Computed properties of CuZnCl3 (Cmc21)

This crystal was built from LiZnCl3 (Cmc21) by replacing Li by Cu.

We optimised the atoms and lattice with plane-wave rVV10 in our DFT code, keeping the symmetry. For comparison we relaxed it with the hybrid HSE06+D3(BJ) (our DFT code), the machine-learned potential PET-MAD-S 1.6+D3(BJ) and r2SCAN+D3(BJ) (our DFT code).

Computing times, on virtual CPUs of a shared AMD EPYC server
Method | k-points | One run
rVV10 (our DFT code) | 7×5×7 | 82 s on 1 CPU
r2SCAN+D3(BJ) (our DFT code) | 7×5×7 | 63 s on 1 CPU
RS-DDH (our DFT code) | 4×3×4 | 65 s on 2 CPUs
HSE06+D3(BJ) (our DFT code) | 4×3×4 | 64 s on 2 CPUs
HSE06+D3(BJ) (VASP) | 4×3×4 | not given
PET-MAD-S 1.6+D3(BJ) | n/a | under 1 s on 1 CPU
One run is the wall time to compute the 10-atom cell from scratch, at fixed geometry with those k-points, plus any analysis of its bands, orbitals and charges, which differs between methods. One run of RS-DDH (our DFT code) leaves out the run for its permittivity. Semilocal runs correct the energies, forces and stresses of HSE06+D3(BJ) (our DFT code) and HSE06+D3(BJ) (VASP) for a coarse k-mesh, and a single run's time leaves them out.

A machine-learned potential finds that this structure, once disturbed, distorts and gains at least 20 meV per atom. HSE06+D3(BJ) (our DFT code): In tests on layered crystals, this functional made a layer's own lattice about 1% too small, and put the layers about 3% too close. The HSE06+D3(BJ) k-mesh is coarse, which can put its gap about 0.05 eV off. The geometry comes from the rVV10 functional, which tends to make lattice constants too large, by up to about 3%.

Orthorhombic, Cmc21 (No. 36), with a = 3.679 Å, b = 19.746 Å, c = 6.117 Å
Cu 4a (0, 0.1832, 0.950)
Cl 4a (0, 0.0482, 0.354), 4a (0, 0.7113, 0.296), 4a (0, 0.3863, 0.351)
Zn 4a (0, 0.6080, 0.476)

Zn has 4 Cl at 2.30 to 2.32 Å; Cu has 5 Cl at 2.28 to 2.86 Å.

Property | rVV10 | HSE06+D3(BJ) | PET-MAD-S 1.6+D3(BJ) | r2SCAN+D3(BJ)
Band gap (eV) | 0.99 | 3.24 | n/a | 1.76
Formation energy (eV/atom) | −0.960 | −1.010 | −1.031 | −1.020
Volume per atom (Å³) | 22.22 | 21.35 | 21.35 | 21.35
Harmonic-mean electron mass (m_e) | 0.328 | 0.357 | n/a | 0.363
Harmonic-mean hole mass (m_e) | 4.04 | 3.46 | n/a | n/a
Long-wavelength refractive index | n/a | n/a | n/a | 1.88

In rVV10 the gap is nearly direct; the valence edge is mainly Cu d and Cl p; the conduction edge is mainly Zn s and Cu s. The hybrid RS-DDH in our DFT code disagrees on the band gap, giving 4.10 eV.

At 0 K, rVV10 finds it unstable, with imaginary vibration at the zone centre (down to 47i cm⁻¹).